Tetragonal Ag2CrGeO5 from first principles

The starting structure is that of Li2TiGeO5 (P4/nmm), with Ti replaced by Cr, and Li replaced by Ag.

Method
VASP relaxed the atoms and the lattice in PBE+U, with PBE PAW potentials (O, Cr_pv, Ge_d, Ag), a 520 eV cutoff, Gaussian smearing of 0.05 eV, U = 3.7 eV on Cr d and 4×4×4 k-points along the computed cell's own vectors. r2SCAN was run once at that geometry, with no U, from the same starting spins. Its potential for Cr has the 3p shell in the core. The spins are collinear and spin–orbit coupling is left out, so no moment has an orbital part. An atom's moment is the part within a sphere round it, so the atoms' moments needn't add up to the cell's. In a test, such moments on V to Ni lay typically 0.2 to 0.4 μB from measured ordered moments. In a test, a search of spin orders like the one below ended with antiparallel spins for three in four known antiferromagnets, and with parallel ones for seven in eight ferromagnets.

Computing times, on virtual CPUs of a shared Intel Xeon server
Method | k-points | Work | Runs | Total CPU time
PBE+U (VASP) | 4×4×4 | 1 cell of 18 atoms, relaxed | 6 | 1.9 h
r2SCAN (VASP) | 4×4×4 | 1 cell of 18 atoms, fixed geometry | 1 | 33 min
A total includes any relaxation, mostly from another method's geometry, and further runs for band edges, spin states, other properties or references, whose cells and meshes can differ.

In a metal, r2SCAN tends to overstate moments. The PBE+U formation energy is against the pure elements, each relaxed by the same method but with no U on Cr. It includes the fitted corrections of Wang et al. (2021) that the Materials Project uses: −0.687 eV for each O and −1.999 eV for each Cr. In a test on known compounds, such values lay typically 0.05 eV per atom from measured enthalpies, and over 0.18 in one case of ten. It doesn't show whether the crystal is stable against other compounds.

Structure
The crystal is tetragonal (P4/nmm). Its 18-atom cell in extended XYZ format, in Å:
18
Lattice="6.7826 0 0 0 6.7826 0 0 0 5.3104" pbc="T T T"
O 3.391 4.861 4.315
O 3.391 1.921 4.315
O 3.391 0 1.377
O 0 3.391 3.933
O 4.861 3.391 0.995
O 0 5.313 0.995
O 0 1.47 0.995
O 1.921 3.391 0.995
O 5.313 0 4.315
O 1.47 0 4.315
Cr 0 3.391 0.429
Cr 3.391 0 4.881
Ge 3.391 3.391 0
Ge 0 0 0
Ag 5.087 1.696 2.655
Ag 1.696 1.696 2.655
Ag 1.696 5.087 2.655
Ag 5.087 5.087 2.655

Spin moments in μB, in the same order of atoms:
PBE+U: −0.05 −0.05 −0.35 −0.35 −0.05 −0.05 −0.05 −0.05 −0.05 −0.05 2.74 2.74 0.02 0.02 −0.11 −0.11 −0.11 −0.11
r2SCAN: −0.03 −0.03 −0.28 −0.28 −0.03 −0.03 −0.03 −0.03 −0.03 −0.03 2.45 2.45 0.03 0.03 −0.07 −0.07 −0.07 −0.07

Results
Net spin moment of the 18-atom cell: PBE+U gives 4.04 μB, r2SCAN gives 4.00 μB
Formation energy: PBE+U gives −1.379 eV/atom
Volume: PBE+U gives 13.57 Å³ per atom

In PBE+U the state given has antiparallel spins that don't cancel, and no gap or one of under 0.1 eV. Its spins started with sizes of 4 μB on Cr. The crystal was first relaxed from a start with parallel spins, and one other pattern of signs was then tried at that geometry. The first state is the one given. The other had antiparallel spins that cancel, and lay 86 meV per atom of Cr above it. An order that wasn't tried may lie lower. The relaxation kept the symmetry of the atoms and their starting spins. Any distortions of under 0.02 Å were then averaged out.